Relaxed structures: PbSnZr2O6

In PbSnZr2O6, every Pb atom was replaced by Sr or Ba. Each began in the structure of PbSnZr2O6, and the atoms and the lattice relaxed within its symmetry.

BaSnZr2O6 (P4/mmm), held on the lattice of PbSnZr2O6, relaxed in PBEsol (VASP):
{"group": "P4/mmm", "cell": {"a": 4.137, "c": 8.273}, "sites": [["Ba", "1a", 0, 0, 0], ["O", "1c", 0.5, 0.5, 0], ["O", "1d", 0.5, 0.5, 0.5], ["O", "4i", 0, 0.5, 0.2523], ["Sn", "1b", 0, 0, 0.5], ["Zr", "2h", 0.5, 0.5, 0.2532]]}
